Relaxed structures: VSn2PtSe8

In VSn2PtSe8, every Se atom was replaced by S or Te. Each began in the structure of VSn2PtSe8, and the atoms and the lattice relaxed within its symmetry.

VSn2PtSe8 (P-3m1), spin-polarized, unstable to distortion according to a learned potential, relaxed in rev-vdW-DF2 (VASP):
{"group": "P-3m1", "cell": {"a": 3.763, "c": 22.834}, "sites": [["Pt", "1b", 0, 0, 0.5], ["Se", "2d", "1/3", "2/3", 0.0601], ["Se", "2d", "1/3", "2/3", 0.324], ["Se", "2d", "1/3", "2/3", 0.557], ["Se", "2d", "1/3", "2/3", 0.8195], ["Sn", "2c", 0, 0, 0.252], ["V", "1a", 0, 0, 0]]}

VSn2PtS8 (P-3m1), spin-polarized, unstable to distortion according to a learned potential, relaxed in rev-vdW-DF2 (VASP):
{"group": "P-3m1", "cell": {"a": 3.57, "c": 22.345}, "sites": [["Pt", "1b", 0, 0, 0.5], ["S", "2d", "1/3", "2/3", 0.058], ["S", "2d", "1/3", "2/3", 0.3194], ["S", "2d", "1/3", "2/3", 0.5551], ["S", "2d", "1/3", "2/3", 0.817], ["Sn", "2c", 0, 0, 0.2511], ["V", "1a", 0, 0, 0]]}

VSn2PtTe8 (P-3m1), spin-polarized, unstable to distortion according to a learned potential, relaxed in rev-vdW-DF2 (VASP):
{"group": "P-3m1", "cell": {"a": 4.09, "c": 23.667}, "sites": [["Pt", "1b", 0, 0, 0.5], ["Sn", "2c", 0, 0, 0.2567], ["Te", "2d", "1/3", "2/3", 0.0612], ["Te", "2d", "1/3", "2/3", 0.3352], ["Te", "2d", "1/3", "2/3", 0.557], ["Te", "2d", "1/3", "2/3", 0.8189], ["V", "1a", 0, 0, 0]]}

VSn2PtS8 (P-3m1), held on the lattice of VSn2PtSe8, spin-polarized, relaxed in r2SCAN+rVV10 (VASP):
{"group": "P-3m1", "cell": {"a": 3.735, "c": 23.581}, "sites": [["Pt", "1b", 0, 0, 0.5], ["S", "2d", "1/3", "2/3", 0.0503], ["S", "2d", "1/3", "2/3", 0.3079], ["S", "2d", "1/3", "2/3", 0.5484], ["S", "2d", "1/3", "2/3", 0.8148], ["Sn", "2c", 0, 0, 0.2465], ["V", "1a", 0, 0, 0]]}

VSn2PtS8 (P-3m1), held on the lattice of VSn2PtSe8, spin-polarized, relaxed in rev-vdW-DF2 (VASP):
{"group": "P-3m1", "cell": {"a": 3.763, "c": 22.832}, "sites": [["Pt", "1b", 0, 0, 0.5], ["S", "2d", "1/3", "2/3", 0.0516], ["S", "2d", "1/3", "2/3", 0.3147], ["S", "2d", "1/3", "2/3", 0.5498], ["S", "2d", "1/3", "2/3", 0.8139], ["Sn", "2c", 0, 0, 0.2504], ["V", "1a", 0, 0, 0]]}
